Relaxed structures: HfTi7Si8

One point defect at a time was put into HfTi7Si8: Si vacancy (site 2 of 2); Ti vacancy (site 2 of 4). The perfect cell has 32 atoms. Its lattice was held, and the atoms relaxed.

HfTi7Si8 (Fmmm), relaxed in PBEsol (VASP):
{"group": "Fmmm", "cell": {"a": 7.303, "b": 8.404, "c": 15.127}, "sites": [["Hf", "4a", 0, 0, 0], ["Si", "16m", 0, 0.2368, 0.3736], ["Si", "16n", 0.2399, 0, 0.3728], ["Ti", "4b", 0, 0, 0.5], ["Ti", "8e", 0.25, 0.25, 0], ["Ti", "8f", 0.25, 0.25, 0.25], ["Ti", "8i", 0, 0, 0.2434]]}

A neutral Si vacancy (site 2 of 2) in HfTi7Si8 (Fmmm), 32-atom cell, relaxed in r2SCAN (VASP):
31
Lattice="7.3666 0 0 0 0 -8.5192 0 7.5702 4.2596" pbc="T T T"
Ti 5.529 0.036 -8.307
Hf 7.36 0.044 -6.173
Si 5.405 1.95 -6.173
Si 1.924 1.98 -6.173
Ti 7.329 3.694 -6.173
Ti 3.693 3.968 -6.173
Si 3.657 1.918 -4.205
Si 7.341 5.656 -4.181
Ti 5.529 0.036 -4.04
Ti 5.52 3.748 -4.032
Ti 1.835 3.836 -4.029
Ti 1.848 7.519 -4.029
Si 0.021 1.905 -3.859
Si 3.702 5.659 -3.926
Si 1.761 1.884 -1.914
Si 5.631 1.886 -1.914
Ti 3.685 3.654 -1.914
Ti 0.011 3.913 -1.914
Si 1.923 5.656 -1.914
Si 5.45 5.651 -1.914
Ti 3.679 7.561 -1.914
Si 0.021 1.905 0.031
Si 3.702 5.659 0.099
Ti 5.52 3.748 0.205
Ti 1.835 3.836 0.202
Ti 1.848 7.519 0.202
Si 3.657 1.918 0.378
Si 7.341 5.656 0.354
Si 5.626 5.642 2.346
Ti 0.024 7.48 2.346
Hf 3.693 7.53 2.346

A neutral Si vacancy (site 2 of 2) in HfTi7Si8 (Fmmm), 32-atom cell, relaxed in PBEsol (VASP):
31
Lattice="7.3029 0 0 0 0 -8.4043 0 7.5635 4.2022" pbc="T T T"
Ti 5.476 0.03 -8.199
Hf 7.292 0.037 -6.09
Si 1.898 1.975 -6.09
Si 5.38 1.957 -6.09
Ti 7.28 3.725 -6.09
Ti 3.66 3.939 -6.09
Si 3.626 1.914 -4.094
Si 7.284 5.656 -4.093
Ti 5.476 0.03 -3.981
Ti 1.823 3.838 -3.984
Ti 5.475 3.751 -3.977
Ti 1.831 7.514 -3.968
Si 0.021 1.905 -3.858
Si 3.672 5.653 -3.886
Si 1.757 1.887 -1.888
Si 5.557 1.878 -1.888
Ti 3.653 3.677 -1.888
Ti 0.01 3.878 -1.888
Si 1.894 5.649 -1.888
Si 5.416 5.643 -1.888
Ti 3.656 7.562 -1.888
Si 0.021 1.905 0.082
Si 3.672 5.653 0.111
Ti 1.823 3.838 0.209
Ti 5.475 3.751 0.201
Ti 1.831 7.514 0.192
Si 3.626 1.914 0.319
Si 7.284 5.656 0.318
Si 5.565 5.637 2.314
Ti 0.026 7.48 2.314
Hf 3.636 7.497 2.314

A neutral Ti vacancy (site 2 of 4) in HfTi7Si8 (Fmmm), 32-atom cell, relaxed in r2SCAN (VASP):
{"group": "C2/m", "cell": {"a": 8.519, "b": 15.14, "c": 7.367, "beta": 90.0}, "sites": [["Hf", "4i", 0.234, 0.5, 0.2422], ["Si", "8j", 0.0154, 0.3695, 0.7512], ["Si", "8j", 0.0286, 0.1212, 0.2512], ["Si", "8j", 0.2399, 0.3713, 0.9861], ["Si", "8j", 0.2443, 0.3746, 0.5126], ["Ti", "2a", 0, 0, 0], ["Ti", "2c", 0, 0, 0.5], ["Ti", "2d", 0, 0.5, 0.5], ["Ti", "4g", 0, 0.24, 0], ["Ti", "4h", 0, 0.2424, 0.5], ["Ti", "4i", 0.228, 0.5, 0.7576], ["Ti", "8j", 0.2493, 0.2604, 0.2502]]}

A neutral Ti vacancy (site 2 of 4) in HfTi7Si8 (Fmmm), 32-atom cell, relaxed in PBEsol (VASP):
{"group": "C2/m", "cell": {"a": 8.404, "b": 15.127, "c": 7.303, "beta": 90.0}, "sites": [["Hf", "4i", 0.234, 0.5, 0.2405], ["Si", "8j", 0.0121, 0.3703, 0.7525], ["Si", "8j", 0.0182, 0.1217, 0.2515], ["Si", "8j", 0.2425, 0.371, 0.9878], ["Si", "8j", 0.2471, 0.3749, 0.5106], ["Ti", "2a", 0, 0, 0], ["Ti", "2c", 0, 0, 0.5], ["Ti", "2d", 0, 0.5, 0.5], ["Ti", "4g", 0, 0.2412, 0], ["Ti", "4h", 0, 0.244, 0.5], ["Ti", "4i", 0.2299, 0.5, 0.7578], ["Ti", "8j", 0.2493, 0.2582, 0.2512]]}
